Li4TaFe3O8 (P2)

The starting structure is that of Li4VCr3O8 (P2/m), with Cr replaced by Fe, and V replaced by Ta.

Method
VASP relaxed the atoms and the lattice in PBE+U, with PBE PAW potentials (Li_sv, O, Fe_pv, Ta_pv), a 520 eV cutoff, Gaussian smearing of 0.05 eV, U = 5.3 eV on Fe d and 5×4×5 k-points along the computed cell's own vectors. r2SCAN was run once at that geometry, with no U, from the same starting spins. The spins are collinear and spin–orbit coupling is left out, so no moment has an orbital part. An atom's moment is the part within a sphere round it, so the atoms' moments needn't add up to the cell's. In a test, such moments on V to Ni lay typically 0.2 to 0.4 μB from measured ordered moments. In a test, a search of spin orders like the one below ended with antiparallel spins for three in four known antiferromagnets, and with parallel ones for seven in eight ferromagnets.

Computing times, on virtual CPUs of a shared Intel Xeon server
Method | k-points | Work | Runs | Total CPU time
PBE+U (VASP) | 5×4×5 | 1 cell of 16 atoms, relaxed | 12 | 3 h
r2SCAN (VASP) | 5×4×5 | 1 cell of 16 atoms, fixed geometry | 1 | 35 min
A total includes any relaxation, mostly from another method's geometry, and further runs for band edges, spin states, other properties or references, whose cells and meshes can differ.

A machine-learned potential finds that the relaxed structure, once disturbed, distorts and gains about 15 meV per atom or more. The PBE+U formation energy is against the pure elements, each relaxed by the same method but with no U on Fe. It includes the fitted corrections of Wang et al. (2021) that the Materials Project uses: −0.687 eV for each O and −2.256 eV for each Fe. In a test on known compounds, such values lay typically 0.05 eV per atom from measured enthalpies, and over 0.18 in one case of ten. It doesn't show whether the crystal is stable against other compounds.

Results
Net spin moment of the 16-atom cell: PBE+U gives 5.00 μB, r2SCAN gives 4.99 μB
Formation energy: PBE+U gives −2.267 eV/atom
Volume: PBE+U gives 9.89 Å³ per atom

In PBE+U the state given has antiparallel spins that don't cancel, and a gap at the computed k-points. Its spins started with sizes of 5 μB on Fe. The crystal was first relaxed from a start with parallel spins, and two other patterns of signs were then tried at that geometry. The lower lay 48 meV per atom of Fe below the first state, so it was relaxed in its turn and is the one given. The first had parallel spins, with a net moment of 13.00 μB for this cell. An order that wasn't tried may lie lower. The relaxation kept the symmetry of the atoms and their starting spins. Any distortions of under 0.02 Å were then averaged out. The crystal started in the space group P2/m and ended in P2. That change may belong to this one state at 0 K, and need not be seen in a sample.

Structure
The crystal is monoclinic, P2 (No. 3), with a = 5.207 Å, b = 6.171 Å, c = 5.207 Å, β = 108.9°. These and the sites are of the conventional cell, and the computed one has 16 atoms.

Element | Site | Position | Spin moment in PBE+U (μB) | Spin moment in r2SCAN (μB)
Li | 1a | 0, 0.0026, 0 | 0.00 | 0.00
Li | 1a | 0, 0.4950, 0 | 0.00 | 0.00
Li | 1c | 1/2, 0.2630, 0 | 0.00 | 0.00
Li | 1c | 1/2, 0.7178, 0 | 0.00 | 0.00
O | 2e | 0.2488, 0.0142, 0.7212 | 0.05 | 0.04
O | 2e | 0.2396, 0.4916, 0.7340 | 0.11 | 0.14
O | 2e | 0.2535, 0.2320, 0.2688 | 0.11 | 0.15
O | 2e | 0.2722, 0.7729, 0.2518 | 0.00 | 0.01
Fe | 1b | 0, 0.2631, 1/2 | 4.27 | 4.06
Fe | 1b | 0, 0.7435, 1/2 | −3.71 | −3.58
Fe | 1d | 1/2, 0.5007, 1/2 | 3.72 | 3.68
Ta | 1d | 1/2, 0.9928, 1/2 | 0.01 | 0.00